Crystal record: BaGeN (R-3m)

BaGeN was derived from BaGeF (R-3m) by replacing F by N.

Method
r2SCAN: meta-GGA DFT (our DFT code), gave the structure
HSE06: hybrid DFT (our DFT code), relaxed for itself

Computing times, on virtual CPUs of a shared AMD EPYC server
Method | k-points | One run
r2SCAN (our DFT code) | 10×10×10 | 81 s on 1 CPU
r2SCAN (VASP) | 10×10×10 | not given
r2SCAN (our DFT code, second run) | 10×10×10 | 4.1 min on 2 CPUs
HSE06 (our DFT code) | 8×8×8 | 62 s on 8 CPUs
HSE12s (our DFT code) | 8×8×8 | 2 min on 8 CPUs
One run is the wall time to compute the 6-atom cell from scratch, at fixed geometry with those k-points, plus any analysis of its bands, orbitals and charges, which differs between methods.

HSE06 tends to make a metal's bands too wide and its moments too large, so a GGA is often nearer to measurement.

Structure
The crystal is trigonal (R-3m). Its primitive cell in POSCAR format:
BaGeN
1.0
-4.2044 0 0
2.1022 -3.6411 0
2.1022 1.2137 9.8322
N Ge Ba
2 2 2
Direct
0.3945 0.1973 0.5918
0.6055 0.8027 0.4082
0.6897 0.3448 0.0345
0.3103 0.6552 0.9655
0.2194 0.1097 0.329
0.7806 0.8903 0.671

Properties
Method | Formation energy (eV/atom) | Volume per atom (Å³)
r2SCAN | 0.258 | 25.09
HSE06 | 0.549 | 25.38

It has no band gap in r2SCAN, and the states at the Fermi level are mainly N p. It has none in HSE06 or HSE12s either. Local-orbital LDA in the program SIESTA disagrees on the formation energy, giving −0.089 eV/atom. VdW-DF2 in the program VASP disagrees on the volume per atom, giving 28.34 Å³. The machine-learned potential SevenNet-0 has no result, as it relaxes the crystal to another structure.

Stability
At 0 K, PBEsol in our DFT code finds it unstable, with imaginary vibration at the zone centre (down to 46i cm⁻¹). In r2SCAN it is unstable against its elements.